Relaxed structures: NiPt3

In NiPt3, one Ni atom in 8 was replaced by Mn or Ru. All runs used one cell of 32 atoms, in which the atoms and the lattice relaxed.

NiPt3 (Pm-3m), spin-polarized, relaxed in r2SCAN:
{"group": "Pm-3m", "cell": {"a": 3.851}, "sites": [["Ni", "1a", 0, 0, 0], ["Pt", "3c", 0, 0.5, 0.5]]}

Mn substituting for Ni in NiPt3 (Pm-3m), 1 in 8, spin-polarized, relaxed in r2SCAN:
{"group": "Pm-3m", "cell": {"a": 7.716}, "sites": [["Mn", "1a", 0, 0, 0], ["Ni", "1b", 0.5, 0.5, 0.5], ["Ni", "3c", 0, 0.5, 0.5], ["Ni", "3d", 0, 0, 0.5], ["Pt", "12i", 0, 0.2506, 0.2506], ["Pt", "12j", 0.25, 0.25, 0.5]]}

Mn substituting for Ni in NiPt3 (Pm-3m), 1 in 8, spin-polarized, relaxed in PBEsol:
{"group": "Pm-3m", "cell": {"a": 7.659}, "sites": [["Mn", "1a", 0, 0, 0], ["Ni", "1b", 0.5, 0.5, 0.5], ["Ni", "3c", 0, 0.5, 0.5], ["Ni", "3d", 0, 0, 0.5], ["Pt", "12i", 0, 0.2503, 0.2503], ["Pt", "12j", 0.2499, 0.2499, 0.5]]}

Ru substituting for Ni in NiPt3 (Pm-3m), 1 in 8, spin-polarized, relaxed in r2SCAN:
{"group": "Pm-3m", "cell": {"a": 7.719}, "sites": [["Ni", "1b", 0.5, 0.5, 0.5], ["Ni", "3c", 0, 0.5, 0.5], ["Ni", "3d", 0, 0, 0.5], ["Pt", "12i", 0, 0.2508, 0.2508], ["Pt", "12j", 0.2502, 0.2502, 0.5], ["Ru", "1a", 0, 0, 0]]}

Ru substituting for Ni in NiPt3 (Pm-3m), 1 in 8, spin-polarized, relaxed in PBEsol:
{"group": "Pm-3m", "cell": {"a": 7.663}, "sites": [["Ni", "1b", 0.5, 0.5, 0.5], ["Ni", "3c", 0, 0.5, 0.5], ["Ni", "3d", 0, 0, 0.5], ["Pt", "12i", 0, 0.2506, 0.2506], ["Pt", "12j", 0.2504, 0.2504, 0.5], ["Ru", "1a", 0, 0, 0]]}
